Relaxed structures: CuTa2O6

In CuTa2O6, every Cu atom was replaced by Mg or Ni. Each began in the structure of CuTa2O6, and the atoms and the lattice relaxed within its symmetry.

MgTa2O6 (Cmmm), relaxed in r2SCAN (VASP):
{"group": "Cmmm", "cell": {"a": 6.607, "b": 6.724, "c": 9.312}, "sites": [["Mg", "4l", 0, 0.5, 0.1567], ["O", "4g", 0.2106, 0.5, 0], ["O", "4j", 0, 0.1979, 0.5], ["O", "8n", 0, 0.1904, 0.1728], ["O", "8o", 0.2012, 0.5, 0.3444], ["Ta", "2a", 0, 0, 0], ["Ta", "2c", 0, 0.5, 0.5], ["Ta", "4k", 0, 0, 0.3248]]}
